Relaxed structures: GeSi2N4

One point defect at a time was put into GeSi2N4: N vacancy (next to 1 Ge and 3 Si); Ge vacancy; H interstitial. The perfect cell has 28 atoms. Its lattice was held, and the atoms relaxed.

A neutral N vacancy (next to 1 Ge and 3 Si) in GeSi2N4 (Imma), 28-atom cell, relaxed in PBEsol (VASP):
27
Lattice="0 0 -5.5841 -5.6043 0 0 0 7.9149 0" pbc="T T T"
N -2.849 6.074 -5.572
Si -2.719 0.046 -5.543
N -0.038 5.821 -5.549
N -4.1 0.019 -4.188
Si -5.587 1.02 -4.188
Si -2.799 2.962 -4.188
N -4.29 3.964 -4.188
N -1.314 3.952 -4.188
Ge -1.423 5.901 -4.188
Ge -4.239 5.96 -4.188
N -1.456 7.898 -4.188
Si -2.719 0.046 -2.833
N -2.771 1.894 -2.79
N -5.602 2.05 -2.76
Si -5.585 3.947 -2.783
N -0.038 5.821 -2.827
N -2.849 6.074 -2.804
N -1.559 0.016 -1.396
Ge -4.193 1.855 -1.396
Ge -1.409 2.008 -1.396
N -4.285 3.919 -1.396
N -1.317 3.958 -1.396
Si -2.826 4.979 -1.396
Si -0.022 6.904 -1.396
N -2.771 1.894 -0.002
N -5.602 2.05 -0.032
Si -5.585 3.947 -0.009

A neutral Ge vacancy in GeSi2N4 (Imma), 28-atom cell, spin-polarized, relaxed in PBEsol (VASP):
{"group": "P2/m", "cell": {"a": 5.604, "b": 5.584, "c": 7.915, "beta": 90.0}, "sites": [["Ge", "1b", 0, 0.5, 0], ["Ge", "1e", 0.5, 0.5, 0], ["Ge", "1g", 0.5, 0, 0.5], ["N", "2m", 0.0158, 0, 0.7593], ["N", "2m", 0.4795, 0, 0.7491], ["N", "2n", 0.0132, 0.5, 0.7494], ["N", "2n", 0.4801, 0.5, 0.7525], ["N", "4o", 0.2496, 0.2555, 0.988], ["N", "4o", 0.2636, 0.254, 0.5129], ["Si", "2m", 0.2529, 0, 0.1234], ["Si", "2n", 0.2548, 0.5, 0.3762], ["Si", "4o", 0.2364, 0.2449, 0.7437]]}

A neutral H interstitial in GeSi2N4 (Imma), 28-atom cell, relaxed in PBEsol (VASP):
29
Lattice="0 0 -5.5841 -5.6043 0 0 0 7.9149 0" pbc="T T T"
Si -5.515 3.864 -5.458
N -4.182 0.022 -4.206
N -1.557 -0.001 -4.206
Si -0.07 1.016 -4.187
Si -2.814 2.916 -4.199
N -4.294 3.949 -4.152
N -1.33 3.947 -4.231
Ge -1.472 5.932 -4.213
Ge -4.276 5.977 -4.199
N -2.888 6.052 -2.854
Si -2.854 0.009 -2.815
N -2.838 1.899 -2.769
N -0.068 2.086 -2.77
Si -0.075 3.954 -2.812
N -0.066 5.844 -2.84
N -1.49 4.055 -1.493
N -4.164 0.009 -1.419
Ge -1.438 1.93 -1.385
Ge -4.248 1.967 -1.431
N -4.432 3.947 -1.387
Si -3.02 5.034 -1.443
Si -0.042 6.909 -1.423
N -1.542 7.906 -1.408
H -1.052 4.906 -1.008
Si -2.866 0.003 -0.016
N -2.85 1.896 -0.045
N -0.041 2.063 -0.028
N -0.075 5.823 -0.01
N -2.891 6.032 0
